Relaxed structures: BaCu2O2

In BaCu2O2, one Cu atom in 12 was replaced by B or Zr. All runs used one cell of 30 atoms, in which the atoms and the lattice relaxed.

B substituting for Cu in BaCu2O2 (I41/amd), 1 in 12, relaxed in r2SCAN:
30
Lattice="2.8173 2.8536 -5.0268 2.924 2.7308 5.0182 11.5709 -5.6721 0.1985" pbc="T T T"
Ba 11.651 -2.794 -2.379
O 11.507 0.014 -2.371
Ba 5.75 2.848 -2.425
O 14.479 -2.749 -2.338
O 5.753 -0.029 -2.344
Cu 4.358 -0.009 -1.172
Cu 7.188 -0.046 -1.227
Cu 10.063 -0.049 -1.219
Cu 12.938 -0.023 -1.172
O 8.601 -0.055 -0.087
Ba 8.587 -2.884 0.019
O 11.129 -1.983 0.037
O 2.955 0.011 -0.012
O 14.358 -0.038 0.046
Ba 8.651 2.734 0.054
O 11.492 2.565 0.213
O 5.738 2.803 0.207
Ba 14.466 -2.853 0.283
Cu 11.542 0.915 1.03
B 11.514 -1.93 1.341
Cu 5.778 1.351 1.315
Cu 5.801 4.262 1.306
Cu 5.777 -1.598 1.379
O 11.632 -0.694 2.01
Cu 11.71 -3.794 2.103
O 5.814 -0.098 2.431
Ba 8.623 -0.131 2.545
O 3.01 2.847 2.792
Cu 4.437 2.784 3.897
Cu 13.095 -2.885 4.069

B substituting for Cu in BaCu2O2 (I41/amd), 1 in 12, relaxed in PBEsol:
30
Lattice="2.7827 2.825 -4.9652 2.9079 2.7148 4.9743 11.4753 -5.6329 0.2122" pbc="T T T"
O 11.419 0.007 -2.352
Ba 5.697 2.818 -2.384
Ba 11.569 -2.773 -2.327
O 14.363 -2.752 -2.275
O 5.704 -0.034 -2.326
Cu 9.99 -0.052 -1.187
Cu 4.321 -0.009 -1.152
Cu 7.129 -0.04 -1.205
Cu 12.831 -0.021 -1.144
O 8.531 -0.047 -0.061
Ba 8.499 -2.858 0.011
O 2.927 0.011 0.008
O 10.998 -1.985 0.061
O 14.221 -0.038 0.095
Ba 8.577 2.713 0.07
O 11.384 2.548 0.219
O 5.676 2.775 0.201
Ba 14.342 -2.834 0.313
Cu 11.442 0.908 1.038
Cu 5.73 1.334 1.31
Cu 5.753 4.224 1.299
B 11.413 -1.922 1.359
Cu 5.731 -1.592 1.382
O 11.546 -0.686 2.025
Cu 11.632 -3.782 2.102
O 5.778 -0.099 2.431
Ba 8.554 -0.129 2.531
O 2.985 2.834 2.763
Cu 4.406 2.765 3.868
Cu 12.992 -2.865 4.067

B substituting for Cu in BaCu2O2 (I41/amd), 1 in 12, relaxed in r2SCAN+rVV10:
30
Lattice="2.795 2.8368 -5.0507 2.861 2.7161 5.0205 11.3856 -5.6274 0.1535" pbc="T T T"
Ba 11.445 -2.78 -2.454
Ba 5.659 2.827 -2.457
O 14.235 -2.735 -2.408
O 5.671 -0.013 -2.378
O 11.298 0.03 -2.446
Cu 9.881 -0.034 -1.279
Cu 4.295 -0.006 -1.187
Cu 7.085 -0.042 -1.238
Cu 12.701 -0.015 -1.21
O 8.483 -0.067 -0.084
Ba 8.505 -2.858 -0.003
O 11.128 -1.943 -0.031
O 2.907 -0.001 -0.011
O 14.13 -0.028 -0.009
Ba 8.523 2.727 0.029
Ba 14.186 -2.837 0.209
O 11.342 2.575 0.168
O 5.636 2.778 0.166
Cu 11.368 0.931 0.99
B 11.35 -1.903 1.312
Cu 5.678 1.345 1.297
Cu 5.689 4.233 1.265
Cu 5.697 -1.573 1.373
O 11.42 -0.668 1.988
Cu 11.47 -3.763 2.078
O 5.716 -0.083 2.437
Ba 8.505 -0.107 2.54
O 2.942 2.819 2.755
Cu 4.35 2.754 3.877
Cu 12.875 -2.866 4.027

Zr substituting for Cu in BaCu2O2 (I41/amd), 1 in 12, spin-polarized, relaxed in r2SCAN:
30
Lattice="3.0586 2.8036 -4.9434 2.9698 2.8702 4.9307 12.21 -5.8312 -0.1399" pbc="T T T"
O 9.125 -0.104 -4.841
Ba 12.531 -2.956 -2.633
O 3.075 2.813 -2.648
Ba 6.136 2.837 -2.532
O 6.029 -0.068 -2.366
O 12.046 -0.25 -2.247
Cu 7.528 -0.079 -1.322
Cu 13.69 -0.126 -1.349
Cu 4.571 -0.048 -1.272
Cu 10.554 -0.257 -1.186
O 15.333 -0.002 -0.451
O 8.991 -0.081 -0.225
O 3.113 -0.028 -0.178
Ba 8.82 -2.971 -0.051
O 12.925 -3.004 -0.053
Ba 3.329 2.921 -0.055
Ba 9.033 2.742 -0.026
O 6.236 2.81 0.074
Cu 12.436 -4.427 0.995
Zr 12.161 -1.528 1.123
Cu 5.945 -1.471 1.198
Cu 6.056 1.387 1.193
Cu 6.166 4.245 1.188
Cu 11.885 1.371 1.251
O 11.396 -0.052 2.299
O 5.875 -0.035 2.312
Ba 8.782 -0.146 2.441
O 3.12 2.856 2.611
Cu 13.767 -2.799 3.431
Cu 4.583 2.854 3.708

Zr substituting for Cu in BaCu2O2 (I41/amd), 1 in 12, spin-polarized, relaxed in PBEsol (doubtful: the result may have an error that comes from the set-up or the analysis):
30
Lattice="3.053 2.7715 -4.8657 2.9467 2.8627 4.8566 12.1353 -5.773 -0.1748" pbc="T T T"
O 9.122 -0.113 -4.787
O 15.161 -2.981 -2.776
Ba 12.438 -2.929 -2.633
Ba 6.105 2.807 -2.502
O 6.002 -0.099 -2.344
O 11.982 -0.283 -2.203
Cu 13.615 -0.115 -1.353
Cu 7.486 -0.076 -1.296
Cu 4.547 -0.046 -1.261
Cu 10.497 -0.268 -1.147
O 15.247 0.052 -0.503
O 3.093 0.006 -0.179
O 8.94 -0.049 -0.205
Ba 8.791 -2.937 -0.064
O 12.875 -2.945 -0.086
Ba 3.325 2.907 -0.065
Ba 8.989 2.735 -0.03
O 6.227 2.801 0.056
Cu 12.327 -4.346 0.958
Zr 12.088 -1.501 1.08
Cu 5.909 -1.457 1.167
Cu 11.849 1.343 1.201
Cu 6.02 1.385 1.167
Cu 6.132 4.227 1.167
O 11.301 -0.057 2.245
O 5.814 -0.031 2.279
Ba 8.715 -0.136 2.4
O 3.1 2.82 2.539
Cu 13.679 -2.734 3.306
Cu 4.555 2.846 3.63

Zr substituting for Cu in BaCu2O2 (I41/amd), 1 in 12, spin-polarized, relaxed in r2SCAN+rVV10:
30
Lattice="3.0447 2.7809 -4.9444 2.9352 2.8468 4.9186 12.1115 -5.7834 -0.1661" pbc="T T T"
O 9.065 -0.101 -4.864
Ba 12.424 -2.93 -2.663
O 3.053 2.788 -2.642
Ba 6.078 2.814 -2.541
O 5.98 -0.072 -2.388
O 11.947 -0.235 -2.281
Cu 13.582 -0.125 -1.377
Cu 7.47 -0.081 -1.337
Cu 4.537 -0.047 -1.281
Cu 10.467 -0.253 -1.211
O 15.217 -0.015 -0.472
O 8.921 -0.083 -0.231
O 3.093 -0.022 -0.174
O 12.813 -2.983 -0.096
Ba 8.76 -2.948 -0.065
Ba 3.31 2.894 -0.061
Ba 8.975 2.72 -0.047
O 6.198 2.785 0.05
Cu 12.322 -4.4 0.956
Zr 12.06 -1.515 1.095
Cu 5.889 -1.455 1.182
Cu 6.004 1.376 1.178
Cu 11.797 1.369 1.235
Cu 6.119 4.208 1.175
O 5.81 -0.033 2.307
O 11.307 -0.048 2.287
Ba 8.698 -0.142 2.418
O 3.087 2.835 2.588
Cu 13.653 -2.778 3.402
Cu 4.539 2.834 3.694
